Crystal record: Au3Ga3SSe5 (Cm)

Au3Ga3SSe5 was modelled from In3Ga3SSe5 (Cm; itself made from InSe by substitution) by replacing In by Au.

r2SCAN+D3(BJ): meta-GGA DFT (our DFT code), gave the structure
rVV10: plane-wave DFT (our DFT code), relaxed for itself

Computing times, on virtual CPUs of a shared AMD EPYC server
Method | k-points | One run
r2SCAN+D3(BJ) (our DFT code) | 8×8×8 | 2.7 min on 4 CPUs
r2SCAN+D3(BJ) (VASP) | 8×8×8 | not given
rVV10 (our DFT code) | 8×8×8 | 3.8 min on 4 CPUs
r2SCAN (our DFT code) | 8×8×8 | 2.3 min on 4 CPUs
HSE06+D3(BJ) (our DFT code) | 5×5×5 | 95 s on 8 CPUs
HISS (our DFT code) | 5×5×5 | 96 s on 8 CPUs
One run is the wall time to compute the 12-atom cell from scratch, at fixed geometry with those k-points, plus any analysis of its bands, orbitals and charges, which differs between methods.

An atom moved by 1.9 Å as the cell relaxed, so its bonds may not be those that it was built with. A machine-learned potential finds that this structure, once disturbed, distorts and gains at least 22 meV per atom. The formation energy's elemental references include the S8 molecule. The density of states is a broadened average over interpolated bands, and can be 20% or more from the value at the Fermi level itself.

Monoclinic, Cm (No. 8), with a = 15.796 Å, b = 3.740 Å, c = 12.606 Å, β = 128.0°
S 2a (0.3193, 0, 0.2625)
Ga 2a (0.1492, 0, 0.0378), 2a (0.9836, 0, 0.0114), 2a (0.8714, 0, 0.3954)
Se 2a (0.9858, 0, 0.2063), 2a (0.8005, 0, 0.5185), 2a (0.0634, 0, 0.5610), 2a (0.3644, 0, 0.8833), 2a (0.6928, 0, 0.9558)
Au 2a (0.6113, 0, 0.3296), 2a (0.5801, 0, 0.7053), 2a (0.3666, 0, 0.6909)

Property | Method and value
Formation energy (eV/atom) | r2SCAN+D3(BJ) gives −0.298, rVV10 gives −0.237
Volume per atom (Å³) | r2SCAN+D3(BJ) gives 24.44, rVV10 gives 25.67
Density of states within 0.4 eV of E_F (states/eV per atom) | r2SCAN+D3(BJ) gives 0.27, rVV10 gives 0.32

It has no band gap in r2SCAN+D3(BJ), and the states at the Fermi level are mainly Se p and Au d.